Relaxed structures: In2AsP

Films of In2AsP with (11-20) faces were cut to different thicknesses. Each has the bulk's composition, and bare surfaces. The in-plane lattice was held at the bulk's, and all atoms relaxed.

The (11-20) surface of In2AsP (P3m1), 4.2 Å film, relaxed in r2SCAN (VASP):
8
Lattice="6.9681 0 0 0 7.3412 0 0 0 15.1105" pbc="T T F"
As 0.991 6.181 6.177
P 4.489 1.16 6.365
In 6.825 0.926 7.237
In 3.374 6.415 7.188
In 3.374 2.745 7.923
In 6.825 4.597 7.874
P 4.489 4.831 8.745
As 0.991 2.51 8.933

The (11-20) surface of In2AsP (P3m1), 4.2 Å film, relaxed in LDA (CP2K):
8
Lattice="6.9018 0 0 0 7.2545 0 0 0 15.1105" pbc="T T F"
As 0.983 6.132 6.17
P 4.45 1.127 6.356
In 3.337 6.323 7.207
In 6.759 0.927 7.263
In 6.759 4.555 7.847
In 3.337 2.695 7.904
P 4.45 4.754 8.754
As 0.983 2.505 8.94

The (11-20) surface of In2AsP (P3m1), 6.3 Å film, relaxed in r2SCAN (VASP):
12
Lattice="6.9681 0 0 0 7.3412 0 0 0 17.221" pbc="T T F"
As 0.891 5.92 6.213
P 4.389 1.365 6.344
In 6.788 0.861 6.837
In 3.339 6.488 6.874
In 3.701 2.415 8.61
As 0.989 2.453 8.61
P 4.453 4.924 8.61
In 0.11 4.987 8.61
In 3.339 6.488 10.347
In 6.788 0.861 10.384
P 4.389 1.365 10.877
As 0.891 5.92 11.008

The (11-20) surface of In2AsP (P3m1), 6.3 Å film, relaxed in LDA (CP2K):
12
Lattice="6.9018 0 0 0 7.2545 0 0 0 17.221" pbc="T T F"
As 0.88 5.844 6.23
P 4.343 1.353 6.356
In 6.723 0.85 6.875
In 3.305 6.41 6.91
As 0.987 2.444 8.61
In 3.666 2.365 8.61
P 4.42 4.849 8.61
In 0.11 4.956 8.61
In 6.723 0.85 10.346
In 3.305 6.41 10.311
P 4.343 1.353 10.865
As 0.88 5.844 10.991

The (11-20) surface of In2AsP (P3m1), 8.4 Å film, relaxed in r2SCAN (VASP):
16
Lattice="6.9681 0 0 0 7.3412 0 0 0 19.3315" pbc="T T F"
As 0.886 5.977 6.163
P 4.377 1.313 6.369
In 6.757 0.843 6.966
In 3.289 6.486 7.001
In 0.05 4.94 8.45
In 3.637 2.443 8.527
P 4.433 4.904 8.629
As 0.959 2.459 8.654
P 4.433 1.234 10.702
As 0.959 6.129 10.677
In 3.637 6.113 10.804
In 0.05 1.269 10.882
In 3.289 2.815 12.331
In 6.757 4.514 12.366
P 4.377 4.984 12.963
As 0.886 2.307 13.169

The (11-20) surface of In2AsP (P3m1), 8.4 Å film, relaxed in LDA (CP2K):
16
Lattice="6.9018 0 0 0 7.2545 0 0 0 19.3315" pbc="T T F"
As 0.876 5.902 6.19
P 4.333 1.302 6.399
In 6.691 0.827 7.013
In 3.251 6.41 7.045
In 0.051 4.899 8.466
In 3.603 2.4 8.552
P 4.396 4.834 8.639
As 0.955 2.442 8.668
P 4.396 1.207 10.693
As 0.955 6.07 10.664
In 3.603 6.028 10.78
In 0.051 1.272 10.865
In 3.251 2.783 12.286
In 6.691 4.454 12.318
P 4.333 4.929 12.933
As 0.876 2.275 13.142
